Orthorhombic LiGdF4 from first principles

The starting structure is that of NaLiY2F8 (Cmcm), with Y replaced by Gd, and Na replaced by Li.

VASP relaxed the atoms and the lattice in PBE+U, with PBE PAW potentials (Li_sv, F, Gd), a 520 eV cutoff, Gaussian smearing of 0.05 eV, U = 6 eV on Gd f and 4×4×3 k-points along the computed cell's own vectors. The spins are collinear and spin–orbit coupling is left out, so no moment has an orbital part. An atom's moment is the part within a sphere round it, so the atoms' moments needn't add up to the cell's. In a test, a search of spin orders like the one below ended with antiparallel spins for three in four known antiferromagnets, and with parallel ones for seven in eight ferromagnets.

Computing times, on virtual CPUs of a shared Intel Xeon server
Method | k-points | Work | Runs | Total CPU time
PBE+U (VASP) | 4×4×3 | 1 cell of 24 atoms, relaxed | 4 | 5.9 h
A total includes any relaxation, mostly from another method's geometry, and further runs for band edges, spin states, other properties or references, whose cells and meshes can differ.

The PBE+U formation energy is against the pure elements, each relaxed by the same method. It includes the fitted corrections of Wang et al. (2021) that the Materials Project uses: −0.462 eV for each F. In a test on known compounds, such values lay typically 0.05 eV per atom from measured enthalpies, and over 0.18 in one case of ten. It doesn't show whether the crystal is stable against other compounds.

The crystal is orthorhombic, Cmcm (No. 63), with a = 10.612 Å, b = 8.416 Å, c = 7.087 Å. These and the sites are of the conventional cell, and the computed one has 24 atoms.

Element | Site | Position | Spin moment in PBE+U (μB)
Li | 4a | 0, 0, 0 | 0.00
Li | 4c | 0, 0.6790, 1/4 | 0.00
F | 8g | 0.2574, 0.0286, 1/4 | −0.01
F | 16h | 0.3705, 0.2793, 0.0586 | −0.01
F | 4c | 0, 0.1002, 1/4 | −0.01
F | 4c | 0, 0.4322, 1/4 | −0.01
Gd | 8g | 0.1831, 0.2768, 1/4 | 6.84

Net spin moment of the 24-atom cell: PBE+U gives 28.00 μB
Formation energy: PBE+U gives −3.992 eV/atom
Volume: PBE+U gives 13.19 Å³ per atom

In PBE+U the state given has parallel spins, and a gap at the computed k-points. Its spins started with sizes of 7 μB on Gd. The crystal was first relaxed from a start with parallel spins, and two other patterns of signs were then tried at that geometry. The first state is the one given. The nearest other had antiparallel spins that cancel, and lay within 1 meV per atom of Gd of it, above or below. So small a difference leaves the true order open. The relaxation kept the symmetry of the atoms and their starting spins. Any distortions of under 0.02 Å were then averaged out.